Relaxed structures: NiCo2S4

In NiCo2S4, one Ni atom in 4 was replaced by Fe, Ga or Sb. All runs used one cell of 28 atoms, in which the atoms and the lattice relaxed.

Fe substituting for Ni in NiCo2S4 (I41/amd), 1 in 4, relaxed in r2SCAN (VASP):
{"group": "P-4m2", "cell": {"a": 6.574, "c": 9.28}, "sites": [["Co", "4j", 0, 0.2493, 0.8759], ["Co", "4k", 0.2519, 0.5, 0.6247], ["Fe", "1d", 0, 0, 0.5], ["Ni", "1b", 0.5, 0.5, 0], ["Ni", "2g", 0, 0.5, 0.2494], ["S", "4j", 0, 0.232, 0.1159], ["S", "4j", 0, 0.2637, 0.6315], ["S", "4k", 0.2313, 0.5, 0.8663], ["S", "4k", 0.2691, 0.5, 0.3834]]}

Fe substituting for Ni in NiCo2S4 (I41/amd), 1 in 4, relaxed in PBEsol (VASP):
{"group": "P-4m2", "cell": {"a": 6.496, "c": 9.182}, "sites": [["Co", "4j", 0, 0.2504, 0.8751], ["Co", "4k", 0.2495, 0.5, 0.6255], ["Fe", "1d", 0, 0, 0.5], ["Ni", "1b", 0.5, 0.5, 0], ["Ni", "2g", 0, 0.5, 0.2498], ["S", "4j", 0, 0.2315, 0.116], ["S", "4j", 0, 0.2618, 0.6311], ["S", "4k", 0.2316, 0.5, 0.8661], ["S", "4k", 0.269, 0.5, 0.3841]]}

Ga substituting for Ni in NiCo2S4 (I41/amd), 1 in 4, relaxed in r2SCAN (VASP):
{"group": "P-4m2", "cell": {"a": 6.629, "c": 9.378}, "sites": [["Co", "4j", 0, 0.25, 0.8802], ["Co", "4k", 0.2553, 0.5, 0.6267], ["Ga", "1d", 0, 0, 0.5], ["Ni", "1b", 0.5, 0.5, 0], ["Ni", "2g", 0, 0.5, 0.2498], ["S", "4j", 0, 0.2329, 0.1155], ["S", "4j", 0, 0.2787, 0.6422], ["S", "4k", 0.2325, 0.5, 0.8689], ["S", "4k", 0.2707, 0.5, 0.384]]}

Ga substituting for Ni in NiCo2S4 (I41/amd), 1 in 4, relaxed in PBEsol (VASP):
{"group": "P-4m2", "cell": {"a": 6.562, "c": 9.286}, "sites": [["Co", "4j", 0, 0.2495, 0.8813], ["Co", "4k", 0.2555, 0.5, 0.6272], ["Ga", "1d", 0, 0, 0.5], ["Ni", "1b", 0.5, 0.5, 0], ["Ni", "2g", 0, 0.5, 0.2512], ["S", "4j", 0, 0.2327, 0.1163], ["S", "4j", 0, 0.2812, 0.6444], ["S", "4k", 0.2319, 0.5, 0.8691], ["S", "4k", 0.2715, 0.5, 0.385]]}

Sb substituting for Ni in NiCo2S4 (I41/amd), 1 in 4, relaxed in r2SCAN (VASP):
{"group": "P-4m2", "cell": {"a": 6.692, "c": 9.474}, "sites": [["Co", "4j", 0, 0.2496, 0.8834], ["Co", "4k", 0.2587, 0.5, 0.6274], ["Ni", "1b", 0.5, 0.5, 0], ["Ni", "2g", 0, 0.5, 0.252], ["S", "4j", 0, 0.2319, 0.1166], ["S", "4j", 0, 0.2954, 0.6539], ["S", "4k", 0.2333, 0.5, 0.8722], ["S", "4k", 0.2702, 0.5, 0.3852], ["Sb", "1d", 0, 0, 0.5]]}
